Relaxed structures: MoSSe

In a sheet of MoSSe, one Mo atom in 12 was replaced by V, Ta or Bi. All runs used one cell of 36 atoms, in which the atoms and the in-plane lattice relaxed.

V substituting for Mo in a sheet of MoSSe, 1 in 12, spin-polarized, relaxed in PBE (GPAW):
36
Lattice="-9.7733 5.6426 0 0 -11.2852 0 0 0 16.2421" pbc="T T F"
S -8.144 -6.566 6.549
S -4.891 -6.58 6.504
S -1.64 -6.576 6.509
S -9.758 -3.77 6.549
S -6.531 -3.77 6.549
S -3.246 -3.755 6.509
S 0 -3.775 6.509
S -8.144 -0.946 6.504
S -4.875 -0.934 6.509
S -1.624 -0.938 6.504
S -6.515 1.868 6.509
S -3.269 1.887 6.509
Mo -3.266 -7.519 8.034
Mo -0.011 -7.512 8.026
V -8.144 -4.702 8.009
Mo -4.872 -4.698 8.026
Mo -1.629 -4.702 8.037
Mo -6.505 -1.87 8.026
Mo -3.25 -1.876 8.034
Mo -0.004 -1.896 8.026
Mo -8.144 0.931 8.034
Mo -4.887 0.94 8.037
Mo -1.644 0.944 8.026
Mo -6.511 3.747 8.026
Se -3.259 -9.399 9.738
Se -8.144 -6.557 9.696
Se -4.895 -6.578 9.732
Se -1.634 -6.584 9.738
Se -9.75 -3.775 9.696
Se -6.539 -3.775 9.696
Se -3.257 -3.757 9.738
Se -8.144 -0.95 9.732
Se -4.882 -0.942 9.738
Se -1.621 -0.936 9.732
Se -9.77 1.877 9.738
Se -6.519 1.877 9.738

Ta substituting for Mo in a sheet of MoSSe, 1 in 12, spin-polarized, relaxed in PBE (GPAW):
36
Lattice="-9.8133 5.6657 0 0 -11.3314 0 0 0 16.2421" pbc="T T F"
S -0.05 -9.414 6.503
S -4.91 -6.608 6.516
S -1.655 -6.596 6.514
S -3.249 -3.768 6.514
S -0.003 -3.801 6.514
S -6.492 -3.748 6.503
S -8.178 -0.948 6.516
S -4.888 -0.93 6.514
S -1.632 -0.942 6.516
S -6.54 1.865 6.514
S -3.293 1.898 6.514
S -8.178 4.664 6.503
Mo -3.282 -7.548 8.035
Mo -0.022 -7.532 8.028
Ta -8.178 -4.721 7.99
Mo -4.876 -4.714 8.028
Mo -1.636 -4.721 8.038
Mo -6.52 -1.866 8.028
Mo -3.26 -1.882 8.035
Mo -0.008 -1.919 8.028
Mo -8.178 0.932 8.035
Mo -4.907 0.944 8.038
Mo -1.666 0.952 8.028
Mo -6.534 3.747 8.028
Se -0.031 -9.425 9.731
Se -4.915 -6.605 9.727
Se -1.648 -6.604 9.736
Se -6.511 -3.759 9.731
Se -3.26 -3.77 9.736
Se 0.001 -3.791 9.736
Se -8.178 -0.954 9.727
Se -4.895 -0.938 9.736
Se -1.627 -0.939 9.727
Se -6.543 1.875 9.736
Se -3.282 1.896 9.736
Se -8.178 4.686 9.731

Bi substituting for Mo in a sheet of MoSSe, 1 in 12, relaxed in PBE (GPAW):
36
Lattice="-9.9881 5.7667 0 0 -11.5333 0 0 0 16.2421" pbc="T T F"
S -0.322 -9.425 6.445
S -6.337 -3.659 6.445
S -8.323 4.434 6.445
S -1.77 -6.662 6.531
S -0.004 -3.968 6.531
S -3.22 -3.786 6.531
S -4.889 -0.895 6.531
S -6.654 1.798 6.531
S -3.439 1.98 6.531
S -5.038 -6.702 6.554
S -8.323 -1.012 6.554
S -1.621 -0.936 6.554
Bi -8.323 -4.806 7.844
Mo -0.134 -7.601 8.028
Mo -4.85 -4.733 8.028
Mo -0.009 -2.083 8.028
Mo -6.525 -1.834 8.028
Mo -1.808 1.033 8.028
Mo -6.649 3.684 8.028
Mo -3.394 -7.652 8.057
Mo -1.665 -4.806 8.064
Mo -3.265 -1.885 8.057
Mo -8.323 0.887 8.057
Mo -4.994 0.961 8.064
Se -0.204 -9.493 9.709
Se -5.06 -6.69 9.701
Se -6.454 -3.726 9.709
Se -8.323 -1.037 9.701
Se -1.599 -0.923 9.701
Se -8.323 4.57 9.709
Se -3.406 -9.557 9.757
Se -1.75 -6.688 9.757
Se -3.252 -3.791 9.757
Se -4.909 -0.921 9.757
Se -9.98 1.829 9.757
Se -6.667 1.829 9.757
